Triclinic Sb3Se2S from first principles

This crystal was built from SbSe (Imm2) by replacing 33.3% of the Se by S in an ordered pattern.

Structure relaxed by rev-vdW-DF2 in the program VASP. Also run on that structure: the hybrid HSE06+D3(BJ) (VASP).

Computing times, on virtual CPUs of a shared Intel Xeon server
Method | k-points | One run
rev-vdW-DF2 (VASP) | 6×6×4 | 2.2 min on 6 CPUs
r2SCAN+D3(BJ) (VASP) | 6×6×4 | 4.6 min on 6 CPUs
OFR2 (VASP) | 6×6×4 | 2.5 min on 6 CPUs
HSE06+D3(BJ) (VASP) | 6×6×4 | 40 min on 16 CPUs
One run is the wall time to compute the 12-atom cell from scratch, at fixed geometry with those k-points, plus any analysis of its bands, orbitals and charges, which differs between methods. HSE06+D3(BJ) (VASP) takes its exact exchange from every second k-point along each axis.

The formation energy's elemental references include the S8 molecule. HSE06+D3(BJ) tends to make a metal's bands too wide and its moments too large, so a GGA is often nearer to measurement. The density of states is a broadened average over interpolated bands, and can be 20% or more from the value at the Fermi level itself.

The crystal is triclinic (P1). Its primitive cell in POSCAR format:
Sb3Se2S
1.0
4.0922 3.936 0.001
2.0574 1.9545 -7.0255
-4.0618 7.8399 0.0217
S Se Sb
2 4 6
Direct
0.3039 0.2681 0.0276
0.2402 0.7302 0.6935
0.6423 0.2846 0.3594
0.9832 0.2842 0.6888
0.934 0.717 0.3534
0.5935 0.715 0.0244
0.1016 0.7871 0.9954
0.4326 0.7876 0.3384
0.7798 0.7873 0.6693
0.2205 0.2124 0.3297
0.556 0.2132 0.673
0.8989 0.2131 0.0038

Property | Method and value
Formation energy (eV/atom) | rev-vdW-DF2 gives −0.161
Volume per atom (Å³) | rev-vdW-DF2 gives 28.14
Density of states within 0.4 eV of E_F (states/eV per atom) | rev-vdW-DF2 gives 0.16, HSE06+D3(BJ) gives 0.07

It has no band gap in rev-vdW-DF2, and the states at the Fermi level are mainly Sb p and Se p. It has none in HSE06+D3(BJ) either.

Its rev-vdW-DF2 energy of mixing from SbSe and SbS in the Imm2 structure is +4 meV/atom.